Relaxed structures: AuGaTe2

In AuGaTe2, one Te atom in 12 (site 1 of 4) was replaced by I or Bi. All runs used one cell of 24 atoms, in which the atoms and the lattice relaxed.

AuGaTe2 (P1), relaxed in r2SCAN+D3(BJ) (our DFT code):
24
Lattice="-2.4418 -3.9321 -7.2357 4.9623 -7.5159 0.013 -5.609 -3.5151 7.2954" pbc="T T T"
Te -0.41 -8.397 -3.501
Te -3.405 -4.408 -3.476
Ga -5.481 -5.954 -2.688
Ga -1.144 -5.976 -2.704
Te -5.798 -5.852 -0.111
Te -1.461 -5.875 -0.127
Te 2.877 -5.898 -0.142
Au -3.698 -7.475 0.038
Au 0.64 -7.498 0.022
Au -8.035 -7.452 0.054
Te 0.993 -2.51 0.126
Te -2.72 -9.98 0.17
Te 1.617 -10.003 0.154
Ga -1.287 -1.598 1.424
Ga -5 -9.068 1.468
Ga -0.662 -9.091 1.453
Au -3.901 -11.211 2.309
Au -4.525 -3.718 2.281
Au -0.187 -3.741 2.265
Te -2.306 -4.442 3.75
Te -1.681 -11.935 3.779
Te -0.339 -7.969 3.788
Te -4.677 -7.946 3.804
Ga -2.415 -9.514 4.576

AuGaTe2 (P1), relaxed in rVV10 (our DFT code):
24
Lattice="-2.4602 -3.8183 -7.2822 5.082 -7.4942 0.0918 -5.7768 -3.6025 7.4875" pbc="T T T"
Te -0.357 -8.362 -3.424
Te -3.494 -4.24 -3.435
Ga -1.158 -5.87 -2.663
Ga -5.598 -5.846 -2.625
Te 2.934 -5.867 -0.066
Te -5.946 -5.818 0.01
Te -1.506 -5.843 -0.028
Au -3.792 -7.471 0.115
Au 0.648 -7.496 0.077
Te 1.014 -2.585 0.148
Te 1.656 -10.054 0.277
Te -2.784 -10.03 0.315
Ga -1.321 -1.599 1.473
Ga -0.679 -9.069 1.602
Ga -5.119 -9.045 1.64
Au -4.625 -3.77 2.412
Au -0.185 -3.794 2.375
Au -3.983 -11.239 2.542
Te -2.336 -4.519 3.896
Te -1.694 -11.989 4.026
Te -4.831 -7.867 4.015
Te -0.391 -7.892 3.977
Ga -2.495 -9.497 4.787
Au -5.771 -3.628 7.435

AuGaTe2 (P1), relaxed in optPBE-vdW (VASP):
24
Lattice="-2.5214 -4.0184 -7.4243 5.0459 -7.6595 0.0282 -5.7009 -3.5949 7.4564" pbc="T T T"
Te -0.449 -8.578 -3.617
Te -3.498 -4.507 -3.575
Ga -5.603 -6.1 -2.771
Ga -1.18 -6.116 -2.773
Te -5.924 -5.981 -0.14
Te -1.501 -5.997 -0.141
Te 2.921 -6.012 -0.142
Au -8.205 -7.611 0.036
Au -3.782 -7.627 0.035
Au 0.641 -7.642 0.034
Te 1.018 -2.555 0.14
Te -2.781 -10.184 0.171
Te 1.641 -10.199 0.169
Ga -0.692 -9.264 1.494
Ga -5.115 -9.249 1.495
Ga -1.315 -1.62 1.464
Au -3.993 -11.442 2.349
Au -4.616 -3.798 2.319
Au -0.193 -3.813 2.318
Te -1.727 -12.188 3.838
Te -2.35 -4.544 3.809
Te -4.776 -8.117 3.88
Te -0.353 -8.133 3.879
Ga -2.458 -9.726 4.682

AuGaTe2 (P1), relaxed in HSE06+D3(BJ) (our DFT code):
24
Lattice="-2.4079 -3.7334 -6.9833 4.8922 -7.1771 0.0353 -5.6063 -3.429 7.1161" pbc="T T T"
Te -3.428 -4.107 -3.353
Te -0.352 -8.067 -3.231
Ga -5.489 -5.637 -2.559
Ga -1.186 -5.642 -2.591
Te 2.81 -5.591 -0.065
Au -3.68 -7.18 -0.013
Au 0.622 -7.185 -0.045
Te -5.795 -5.582 0
Te -1.492 -5.587 -0.032
Te 0.958 -2.523 0.083
Te -2.755 -9.691 0.183
Te 1.548 -9.696 0.151
Ga -1.313 -1.542 1.338
Ga -5.025 -8.71 1.439
Ga -0.723 -8.714 1.406
Au -4.452 -3.634 2.328
Au -0.15 -3.639 2.296
Au -3.862 -10.806 2.396
Te -4.732 -7.541 3.731
Te -0.43 -7.546 3.698
Te -2.246 -4.329 3.784
Te -1.656 -11.501 3.852
Ga -2.491 -9.076 4.492
Au -5.574 -3.442 7.003

I substituting for Te (site 1 of 4) in AuGaTe2 (P1), 1 in 12, relaxed in r2SCAN+D3(BJ) (our DFT code):
24
Lattice="-2.5483 -4.2537 -7.358 4.7183 -7.3887 -0.2167 -5.6105 -3.4177 7.1301" pbc="T T T"
Au 1.261 -8.929 -4.356
Te -3.516 -4.631 -3.833
Te -1.198 -8.664 -3.419
Ga -5.566 -6.173 -2.875
Ga -1.264 -6.052 -2.937
I -3.35 -10.099 -0.772
Te 1.188 -9.565 -0.424
Te -1.589 -5.534 -0.365
Te -5.664 -6.083 -0.287
Te 3.023 -5.748 -0.258
Au -7.818 -7.775 -0.18
Au 0.598 -6.994 -0.113
Te 1.097 -2.668 0.102
Au -3.39 -7.385 0.464
Ga -1.217 -8.469 1.077
Ga -1.368 -1.571 1.138
Ga -4.868 -10.349 1.389
Au -0.174 -10.766 1.505
Au -0.477 -3.736 2.031
Te -4.621 -8.214 3.039
Te -2.745 -4.276 3.34
Te -1.849 -11.723 3.367
Te -0.397 -7.735 3.54
Ga -2.445 -9.302 4.265

I substituting for Te (site 1 of 4) in AuGaTe2 (P1), 1 in 12, relaxed in rVV10 (our DFT code):
24
Lattice="-2.5877 -4.2862 -7.4695 4.802 -7.4547 -0.2182 -5.7422 -3.4715 7.2697" pbc="T T T"
Au 1.3 -9.059 -4.399
Te -3.581 -4.657 -3.887
Te -1.22 -8.779 -3.424
Ga -1.259 -6.088 -2.957
Ga -5.679 -6.215 -2.891
I -3.461 -10.198 -0.823
Te 1.176 -9.681 -0.477
Te -1.621 -5.534 -0.32
Au -7.964 -7.876 -0.161
Te -5.805 -6.109 -0.24
Te 3.089 -5.785 -0.235
Au 0.615 -7.035 -0.098
Te 1.118 -2.745 0.084
Au -3.49 -7.427 0.471
Ga -1.28 -8.57 1.108
Ga -1.418 -1.604 1.138
Au -0.214 -10.939 1.502
Ga -4.966 -10.472 1.454
Au -0.489 -3.817 2.089
Te -4.733 -8.245 3.133
Te -2.824 -4.353 3.414
Te -1.882 -11.878 3.473
Te -0.417 -7.767 3.613
Ga -2.507 -9.381 4.365

I substituting for Te (site 1 of 4) in AuGaTe2 (P1), 1 in 12, relaxed in optPBE-vdW (VASP):
24
Lattice="-2.5939 -4.4108 -7.5196 4.7859 -7.6353 -0.2309 -5.7119 -3.536 7.2823" pbc="T T T"
Au 1.308 -9.017 -4.363
Te -3.599 -4.873 -3.908
Te -1.226 -8.984 -3.529
Ga -1.318 -6.315 -3.008
Ga -5.647 -6.464 -2.945
I -3.403 -10.455 -0.841
Te 1.186 -9.886 -0.462
Te -1.622 -5.763 -0.362
Te -5.798 -6.347 -0.304
Au -7.975 -8.087 -0.184
Te 3.064 -5.963 -0.247
Au 0.602 -7.256 -0.131
Te 1.092 -2.764 0.058
Au -3.488 -7.635 0.474
Ga -1.281 -8.748 1.119
Ga -1.412 -1.638 1.172
Ga -4.972 -10.64 1.353
Au -0.181 -11.076 1.537
Au -0.487 -3.877 2.027
Te -4.724 -8.497 3.108
Te -2.787 -4.445 3.366
Te -1.84 -12.074 3.46
Te -0.383 -8.013 3.63
Ga -2.488 -9.601 4.374

I substituting for Te (site 1 of 4) in AuGaTe2 (P1), 1 in 12, relaxed in HSE06+D3(BJ) (our DFT code):
24
Lattice="-2.5807 -4.1802 -7.1604 4.6386 -7.1602 -0.2207 -5.5369 -3.3138 6.8624" pbc="T T T"
Au 1.227 -8.873 -4.249
Te -3.512 -4.557 -3.768
Te -1.222 -8.486 -3.292
Ga -5.618 -5.997 -2.854
Ga -1.278 -5.905 -2.841
I -3.393 -9.813 -0.842
Te 1.128 -9.288 -0.56
Au -7.725 -7.54 -0.26
Te -5.628 -5.843 -0.289
Te -1.6 -5.303 -0.322
Te 3.003 -5.483 -0.168
Au 0.626 -6.71 -0.065
Te 1.094 -2.601 0.036
Au -3.385 -7.207 0.275
Ga -1.228 -8.298 0.921
Ga -1.374 -1.533 1.014
Au -0.219 -10.61 1.316
Ga -4.893 -10.122 1.341
Au -0.455 -3.672 1.987
Te -4.652 -7.93 2.91
Te -2.751 -4.182 3.245
Te -1.875 -11.401 3.264
Te -0.459 -7.433 3.329
Ga -2.481 -8.99 4.094

Bi substituting for Te (site 1 of 4) in AuGaTe2 (P1), 1 in 12, relaxed in r2SCAN+D3(BJ) (our DFT code):
24
Lattice="-2.575 -3.9152 -7.2869 4.9102 -7.3087 0.0282 -5.5924 -3.4601 7.214" pbc="T T T"
Te -0.539 -8.327 -3.513
Te -3.536 -4.367 -3.522
Ga -5.641 -5.896 -2.78
Ga -1.241 -5.904 -2.745
Bi -2.799 -9.945 -0.171
Te -5.965 -5.708 -0.198
Te -1.527 -5.719 -0.154
Te 2.81 -5.656 -0.127
Au -3.255 -14.619 -0.005
Au 0.606 -7.28 0.034
Au -3.75 -7.235 -0.018
Te 1.569 -9.783 0.161
Te 1.022 -2.411 0.17
Ga -4.98 -8.959 1.328
Ga -0.84 -8.937 1.34
Ga -1.297 -1.578 1.429
Au -3.993 -11.141 2.124
Au -4.531 -3.708 2.282
Au -0.167 -3.69 2.289
Te -1.818 -11.69 3.698
Te -4.786 -7.796 3.686
Te -0.399 -7.774 3.674
Te -2.309 -4.404 3.749
Ga -2.512 -9.257 4.487

Bi substituting for Te (site 1 of 4) in AuGaTe2 (P1), 1 in 12, relaxed in rVV10 (our DFT code):
24
Lattice="-2.6008 -3.8541 -7.3606 5.0285 -7.3462 0.0855 -5.7437 -3.5449 7.3952" pbc="T T T"
Te -0.507 -8.354 -3.469
Te -3.617 -4.272 -3.511
Ga -5.749 -5.861 -2.746
Ga -1.251 -5.86 -2.721
Bi -2.873 -10.05 -0.07
Te -6.103 -5.712 -0.105
Te -1.559 -5.715 -0.069
Te 2.879 -5.673 -0.07
Au -3.316 -14.701 0.129
Au -3.821 -7.271 0.056
Au 0.622 -7.321 0.078
Te 1.609 -9.88 0.234
Te 1.045 -2.487 0.175
Ga -5.095 -8.997 1.471
Ga -0.868 -8.979 1.451
Ga -1.331 -1.596 1.472
Au -4.07 -11.227 2.315
Au -4.634 -3.777 2.368
Au -0.168 -3.761 2.376
Te -0.422 -7.774 3.831
Te -1.828 -11.816 3.899
Te -4.918 -7.78 3.869
Te -2.351 -4.5 3.868
Ga -2.574 -9.309 4.664

Bi substituting for Te (site 1 of 4) in AuGaTe2 (P1), 1 in 12, relaxed in optPBE-vdW (VASP):
24
Lattice="-2.6477 -3.9797 -7.4603 4.9953 -7.441 0.0542 -5.6948 -3.5514 7.3845" pbc="T T T"
Te -0.566 -8.486 -3.609
Te -3.627 -4.438 -3.597
Ga -5.761 -6.018 -2.84
Ga -1.271 -6.019 -2.799
Bi -2.871 -10.159 -0.153
Te -6.101 -5.829 -0.205
Te -1.573 -5.835 -0.153
Te 2.85 -5.762 -0.118
Au -3.349 -14.905 0.03
Au -3.832 -7.391 -0.009
Au 0.6 -7.422 0.059
Te 1.593 -9.967 0.196
Te 1.04 -2.46 0.188
Ga -5.095 -9.134 1.375
Ga -0.89 -9.102 1.397
Ga -1.327 -1.6 1.479
Au -4.079 -11.355 2.192
Au -4.622 -3.789 2.326
Au -0.172 -3.759 2.354
Te -1.855 -11.938 3.781
Te -4.891 -7.953 3.786
Te -0.416 -7.926 3.784
Te -2.351 -4.506 3.819
Ga -2.562 -9.459 4.613

Bi substituting for Te (site 1 of 4) in AuGaTe2 (P1), 1 in 12, relaxed in HSE06+D3(BJ) (our DFT code):
24
Lattice="-2.6355 -3.9479 -7.0854 4.8145 -7.0674 -0.0605 -5.5042 -3.2738 6.8214" pbc="T T T"
Te -3.597 -4.316 -3.552
Te -0.62 -8.216 -3.376
Ga -5.694 -5.811 -2.799
Ga -1.341 -5.78 -2.723
Bi -2.831 -9.714 -0.51
Au -3.243 -14.184 -0.322
Te -5.925 -5.486 -0.237
Te -1.524 -5.442 -0.158
Te 1.485 -9.513 -0.126
Au -3.688 -6.977 -0.148
Au 0.625 -6.976 -0.082
Te 2.79 -5.383 -0.108
Te 0.998 -2.403 0.012
Ga -5.022 -8.766 0.995
Ga -0.938 -8.66 1.028
Ga -1.321 -1.562 1.251
Au -3.98 -10.905 1.856
Au -4.471 -3.649 2.118
Au -0.141 -3.628 2.19
Te -4.81 -7.521 3.298
Te -0.453 -7.473 3.327
Te -1.847 -11.356 3.452
Te -2.302 -4.294 3.627
Ga -2.568 -8.92 4.13
